Trigonal Mg5HgS4Se2 from first principles

This crystal was modelled from Cd5HgS4Se2 (P3m1; itself made from CdS by substitution) by replacing Cd by Mg.

How was it computed?
HSE06: hybrid DFT (VASP), gave the structure
r2SCAN: meta-GGA DFT (VASP), relaxed for itself
SevenNet-0: machine-learned potential, relaxed for itself
PBEsol: plane-wave DFT (VASP), relaxed for itself

Computing times, on virtual CPUs of a shared Intel Xeon server
Method | k-points | One run
HSE06 (VASP) | 4×4×1 | 11 min on 4 CPUs
PBEsol (VASP) | 10×10×2 | 2 min on 2 CPUs
r2SCAN (VASP) | 10×10×2 | 2.5 min on 6 CPUs
SevenNet-0 | n/a | under 1 s on 1 CPU
One run is the wall time to compute the 12-atom cell from scratch, at fixed geometry with those k-points, plus any analysis of its bands, orbitals and charges, which differs between methods. Semilocal runs correct the energies, forces and stresses of HSE06 (VASP) for a coarse k-mesh, and a single run's time leaves them out.

Spin-orbit coupling is left out of the properties listed below, though the crystal holds Hg. The formation energy's elemental references include the S8 molecule. The HSE06 k-mesh is coarse, which can put its gap about 0.05 eV off.

Where are the atoms?
The crystal is trigonal (P3m1). Its primitive cell in extended XYZ format, in Å:
12
Lattice="4.1223 0 0 -2.0611 3.57 0 0 0 19.8533" pbc="T T T"
S 2.061 1.19 2.38
S 2.061 1.19 9.016
S 0 0 19.076
S 2.061 1.19 15.917
Se 0 0 5.667
Se 0 0 12.592
Mg 0 0 3.086
Mg 2.061 1.19 19.785
Mg 2.061 1.19 6.553
Mg 0 0 16.629
Mg 2.061 1.19 13.465
Hg 0 0 9.921

Hg has 3 S at 2.55 and 1 Se at 2.67 Å.

What is known of its stability?
At 0 K, SevenNet-0 finds no imaginary vibration in a supercell of 48 atoms.

What does the calculation predict?
Property | HSE06 | r2SCAN | SevenNet-0 | PBEsol
Band gap (eV) | 2.24 | 1.65 | n/a | 1.21
Formation energy (eV/atom) | −1.285 | −1.352 | −1.140 | −1.145
Volume per atom (Å³) | 24.35 | 24.32 | 25.03 | 24.16
Bulk modulus (GPa) | n/a | n/a | 48 | n/a
Harmonic-mean electron mass (m_e) | n/a | 0.265 | n/a | n/a
Harmonic-mean hole mass (m_e) | n/a | 0.53 | n/a | n/a

In HSE06 the gap is direct; the valence edge is mainly S p and Hg d; the conduction edge is mainly Hg s and S s.